Relaxed structures: YCI

In a sheet of YCI, one Y atom in 8 was replaced by Sc or Lu. All runs used one cell of 24 atoms, in which the atoms and the in-plane lattice relaxed.

A sheet of YCI, relaxed in PBE (GPAW):
24
Lattice="7.8125 0 0 -3.9063 7.3266 0 0 0 19.9496" pbc="T T F"
I 1.953 2.18 6.502
I 5.859 2.18 6.502
I 0 5.843 6.502
I 3.906 5.843 6.502
Y 0 0.989 8.605
Y 3.906 0.989 8.605
Y -1.953 4.653 8.605
Y 1.953 4.653 8.605
C 0 3.077 9.663
C 3.906 3.077 9.663
C -1.953 6.74 9.663
C 1.953 6.74 9.663
C 1.953 0.586 10.286
C 5.859 0.586 10.286
C 0 4.249 10.286
C 3.906 4.249 10.286
Y 1.953 2.674 11.345
Y 5.859 2.674 11.345
Y 0 6.337 11.345
Y 3.906 6.337 11.345
I 0 1.484 13.447
I 3.906 1.484 13.447
I -1.953 5.147 13.447
I 1.953 5.147 13.447

Sc substituting for Y in a sheet of YCI, 1 in 8, relaxed in PBE (GPAW):
24
Lattice="7.769 0 0 -3.8845 7.3078 0 0 0 19.9496" pbc="T T F"
I 0 5.82 6.484
I 1.891 2.142 6.566
I 5.878 2.142 6.566
I 3.885 5.925 6.591
Y 3.884 0.985 8.594
Y -1.93 4.62 8.596
Y 1.93 4.62 8.596
Sc 0 1.09 8.702
C 0 3.02 9.646
C -1.964 6.734 9.643
C 1.964 6.734 9.643
C 3.885 3.063 9.656
C 1.902 0.596 10.252
C 5.867 0.596 10.252
C 0 4.215 10.258
C 3.884 4.234 10.284
Y 1.92 2.682 11.332
Y 5.849 2.682 11.332
Y 0 6.276 11.329
Y 3.884 6.325 11.323
I 0 1.474 13.447
I 3.884 1.457 13.412
I -1.944 5.131 13.445
I 1.944 5.131 13.445

Lu substituting for Y in a sheet of YCI, 1 in 8, relaxed in PBE (GPAW):
24
Lattice="7.7905 0 0 -3.8953 7.3123 0 0 0 19.9496" pbc="T T F"
I 1.926 2.152 6.529
I 5.864 2.152 6.529
I 0 5.824 6.492
I 3.895 5.874 6.533
Lu 0 1.015 8.642
Y 3.895 0.981 8.606
Y -1.944 4.638 8.604
Y 1.944 4.638 8.604
C 0 3.054 9.647
C 3.895 3.068 9.66
C -1.966 6.734 9.65
C 1.966 6.734 9.65
C 1.924 0.595 10.271
C 5.866 0.595 10.271
C 0 4.232 10.273
C 3.895 4.238 10.288
Y 1.94 2.678 11.341
Y 5.851 2.678 11.341
Y 0 6.31 11.334
Y 3.895 6.323 11.345
I 3.895 1.474 13.435
I -1.945 5.139 13.45
I 1.945 5.139 13.45
I 0 1.482 13.45
